Relaxed structures: TiNb2TaO8

Biaxial strain was applied to TiNb2TaO8 in the (010) plane. Positive strain is tensile. Indices refer to the conventional cell of the ordered crystal (Pm). The atoms and the rest of the lattice relaxed, so that the only stress is the imposed one.

TiNb2TaO8 (Pm), unstable to distortion according to a learned potential, relaxed in r2SCAN (VASP):
{"group": "Pm", "cell": {"a": 4.828, "b": 2.956, "c": 9.689, "beta": 90.8}, "sites": [["Nb", "1a", 0.0048, 0, 0.9963], ["Nb", "1b", 0.4968, 0.5, 0.7427], ["O", "1a", 0.2728, 0, 0.8498], ["O", "1a", 0.3128, 0, 0.3539], ["O", "1a", 0.7047, 0, 0.1551], ["O", "1a", 0.7125, 0, 0.6403], ["O", "1b", 0.1959, 0.5, 0.5925], ["O", "1b", 0.2145, 0.5, 0.1097], ["O", "1b", 0.7674, 0.5, 0.8995], ["O", "1b", 0.8143, 0.5, 0.3991], ["Ta", "1b", 0.5073, 0.5, 0.2569], ["Ti", "1a", 0.9961, 0, 0.5042]]}

TiNb2TaO8 (Pm), unstable to distortion according to a learned potential, relaxed in PBEsol (VASP):
{"group": "Pm", "cell": {"a": 4.816, "b": 2.939, "c": 9.647, "beta": 90.71}, "sites": [["Nb", "1a", 0.0031, 0, 0.9974], ["Nb", "1b", 0.4953, 0.5, 0.7426], ["O", "1a", 0.2825, 0, 0.8511], ["O", "1a", 0.3052, 0, 0.3549], ["O", "1a", 0.7059, 0, 0.1526], ["O", "1a", 0.7088, 0, 0.6414], ["O", "1b", 0.1937, 0.5, 0.5946], ["O", "1b", 0.2135, 0.5, 0.1077], ["O", "1b", 0.7779, 0.5, 0.8971], ["O", "1b", 0.8108, 0.5, 0.3996], ["Ta", "1b", 0.5066, 0.5, 0.2573], ["Ti", "1a", 0.9967, 0, 0.5035]]}

TiNb2TaO8 (Pm), -1.6% biaxial strain in the (010) plane, relaxed in r2SCAN (VASP):
{"group": "Pm", "cell": {"a": 4.752, "b": 3.003, "c": 9.532, "beta": 90.8}, "sites": [["Nb", "1a", 0.0036, 0, 0.9963], ["Nb", "1b", 0.4976, 0.5, 0.742], ["O", "1a", 0.2762, 0, 0.8483], ["O", "1a", 0.3114, 0, 0.353], ["O", "1a", 0.7019, 0, 0.1558], ["O", "1a", 0.7138, 0, 0.6422], ["O", "1b", 0.1977, 0.5, 0.591], ["O", "1b", 0.2102, 0.5, 0.1084], ["O", "1b", 0.7682, 0.5, 0.9022], ["O", "1b", 0.8142, 0.5, 0.3996], ["Ta", "1b", 0.5064, 0.5, 0.2574], ["Ti", "1a", 0.9989, 0, 0.5037]]}

TiNb2TaO8 (Pm), -1.6% biaxial strain in the (010) plane, relaxed in PBEsol (VASP):
{"group": "Pm", "cell": {"a": 4.739, "b": 2.988, "c": 9.493, "beta": 90.72}, "sites": [["Nb", "1a", 0.0022, 0, 0.9976], ["Nb", "1b", 0.4959, 0.5, 0.7422], ["O", "1a", 0.2862, 0, 0.8496], ["O", "1a", 0.305, 0, 0.3538], ["O", "1a", 0.7023, 0, 0.1535], ["O", "1a", 0.7089, 0, 0.6434], ["O", "1b", 0.1942, 0.5, 0.593], ["O", "1b", 0.2097, 0.5, 0.1064], ["O", "1b", 0.7801, 0.5, 0.8992], ["O", "1b", 0.8115, 0.5, 0.4003], ["Ta", "1b", 0.5056, 0.5, 0.2577], ["Ti", "1a", 0.9985, 0, 0.5034]]}

TiNb2TaO8 (Pm), -0.8% biaxial strain in the (010) plane, relaxed in r2SCAN (VASP):
{"group": "Pm", "cell": {"a": 4.79, "b": 2.978, "c": 9.61, "beta": 90.8}, "sites": [["Nb", "1a", 0.0042, 0, 0.9963], ["Nb", "1b", 0.4972, 0.5, 0.7423], ["O", "1a", 0.2739, 0, 0.8491], ["O", "1a", 0.3124, 0, 0.3537], ["O", "1a", 0.7035, 0, 0.1555], ["O", "1a", 0.7132, 0, 0.641], ["O", "1b", 0.1968, 0.5, 0.5918], ["O", "1b", 0.2126, 0.5, 0.1092], ["O", "1b", 0.7672, 0.5, 0.9008], ["O", "1b", 0.8146, 0.5, 0.3992], ["Ta", "1b", 0.5069, 0.5, 0.2571], ["Ti", "1a", 0.9975, 0, 0.5039]]}

TiNb2TaO8 (Pm), -0.8% biaxial strain in the (010) plane, relaxed in PBEsol (VASP):
{"group": "Pm", "cell": {"a": 4.778, "b": 2.963, "c": 9.571, "beta": 90.72}, "sites": [["Nb", "1a", 0.0026, 0, 0.9975], ["Nb", "1b", 0.4955, 0.5, 0.7424], ["O", "1a", 0.2842, 0, 0.8504], ["O", "1a", 0.3052, 0, 0.3544], ["O", "1a", 0.7041, 0, 0.1531], ["O", "1a", 0.7089, 0, 0.6424], ["O", "1b", 0.194, 0.5, 0.5937], ["O", "1b", 0.2118, 0.5, 0.1071], ["O", "1b", 0.7789, 0.5, 0.8981], ["O", "1b", 0.8112, 0.5, 0.3999], ["Ta", "1b", 0.5061, 0.5, 0.2575], ["Ti", "1a", 0.9975, 0, 0.5035]]}

TiNb2TaO8 (Pm), +0.8% biaxial strain in the (010) plane, relaxed in r2SCAN (VASP):
{"group": "Pm", "cell": {"a": 4.868, "b": 2.937, "c": 9.765, "beta": 90.8}, "sites": [["Nb", "1a", 0.0054, 0, 0.9961], ["Nb", "1b", 0.4963, 0.5, 0.7431], ["O", "1a", 0.2729, 0, 0.851], ["O", "1a", 0.3137, 0, 0.3538], ["O", "1a", 0.7058, 0, 0.155], ["O", "1a", 0.7115, 0, 0.6397], ["O", "1b", 0.1946, 0.5, 0.5931], ["O", "1b", 0.2162, 0.5, 0.11], ["O", "1b", 0.7684, 0.5, 0.8981], ["O", "1b", 0.8138, 0.5, 0.399], ["Ta", "1b", 0.5073, 0.5, 0.2564], ["Ti", "1a", 0.994, 0, 0.5047]]}

TiNb2TaO8 (Pm), +0.8% biaxial strain in the (010) plane, relaxed in PBEsol (VASP):
{"group": "Pm", "cell": {"a": 4.855, "b": 2.916, "c": 9.725, "beta": 90.72}, "sites": [["Nb", "1a", 0.0036, 0, 0.9973], ["Nb", "1b", 0.495, 0.5, 0.7429], ["O", "1a", 0.2806, 0, 0.8517], ["O", "1a", 0.3054, 0, 0.3553], ["O", "1a", 0.7078, 0, 0.1523], ["O", "1a", 0.709, 0, 0.6408], ["O", "1b", 0.1938, 0.5, 0.5951], ["O", "1b", 0.2154, 0.5, 0.1081], ["O", "1b", 0.7767, 0.5, 0.8964], ["O", "1b", 0.8103, 0.5, 0.3995], ["Ta", "1b", 0.5069, 0.5, 0.257], ["Ti", "1a", 0.9955, 0, 0.5037]]}

TiNb2TaO8 (Pm), +1.6% biaxial strain in the (010) plane, relaxed in r2SCAN (VASP):
{"group": "Pm", "cell": {"a": 4.906, "b": 2.92, "c": 9.842, "beta": 90.8}, "sites": [["Nb", "1a", 0.0063, 0, 0.9959], ["Nb", "1b", 0.496, 0.5, 0.7436], ["O", "1a", 0.2728, 0, 0.8518], ["O", "1a", 0.3151, 0, 0.3532], ["O", "1a", 0.7066, 0, 0.155], ["O", "1a", 0.7105, 0, 0.6394], ["O", "1b", 0.1934, 0.5, 0.5934], ["O", "1b", 0.2178, 0.5, 0.1101], ["O", "1b", 0.7692, 0.5, 0.8971], ["O", "1b", 0.8133, 0.5, 0.3992], ["Ta", "1b", 0.5075, 0.5, 0.2559], ["Ti", "1a", 0.9916, 0, 0.5054]]}

TiNb2TaO8 (Pm), +1.6% biaxial strain in the (010) plane, relaxed in PBEsol (VASP):
{"group": "Pm", "cell": {"a": 4.894, "b": 2.896, "c": 9.802, "beta": 90.72}, "sites": [["Nb", "1a", 0.0043, 0, 0.9971], ["Nb", "1b", 0.4949, 0.5, 0.7433], ["O", "1a", 0.2788, 0, 0.8521], ["O", "1a", 0.3061, 0, 0.3552], ["O", "1a", 0.709, 0, 0.6404], ["O", "1a", 0.7093, 0, 0.1521], ["O", "1b", 0.1938, 0.5, 0.5955], ["O", "1b", 0.2169, 0.5, 0.1084], ["O", "1b", 0.7756, 0.5, 0.8958], ["O", "1b", 0.8099, 0.5, 0.3995], ["Ta", "1b", 0.5072, 0.5, 0.2565], ["Ti", "1a", 0.9942, 0, 0.5041]]}

TiNb2TaO8 (Pm), +1.6% biaxial strain in the (010) plane, other dimensions held, relaxed in r2SCAN (VASP):
{"group": "Pm", "cell": {"a": 4.906, "b": 2.956, "c": 9.842, "beta": 90.8}, "sites": [["Nb", "1a", 0.0073, 0, 0.9954], ["Nb", "1b", 0.4962, 0.5, 0.7439], ["O", "1a", 0.2745, 0, 0.8518], ["O", "1a", 0.3186, 0, 0.3511], ["O", "1a", 0.7039, 0, 0.1561], ["O", "1a", 0.7093, 0, 0.6401], ["O", "1b", 0.1919, 0.5, 0.5929], ["O", "1b", 0.2168, 0.5, 0.1098], ["O", "1b", 0.7709, 0.5, 0.8972], ["O", "1b", 0.8129, 0.5, 0.3996], ["Ta", "1b", 0.5076, 0.5, 0.2557], ["Ti", "1a", 0.99, 0, 0.5064]]}

TiNb2TaO8 (Pm), +1.6% biaxial strain in the (010) plane, other dimensions held, relaxed in PBEsol (VASP):
{"group": "Pm", "cell": {"a": 4.894, "b": 2.939, "c": 9.802, "beta": 90.72}, "sites": [["Nb", "1a", 0.0056, 0, 0.9963], ["Nb", "1b", 0.4949, 0.5, 0.7435], ["O", "1a", 0.2802, 0, 0.8521], ["O", "1a", 0.3121, 0, 0.3523], ["O", "1a", 0.7047, 0, 0.1538], ["O", "1a", 0.7084, 0, 0.6413], ["O", "1b", 0.193, 0.5, 0.5943], ["O", "1b", 0.2145, 0.5, 0.1081], ["O", "1b", 0.777, 0.5, 0.8968], ["O", "1b", 0.8104, 0.5, 0.3996], ["Ta", "1b", 0.5076, 0.5, 0.2562], ["Ti", "1a", 0.9916, 0, 0.5057]]}
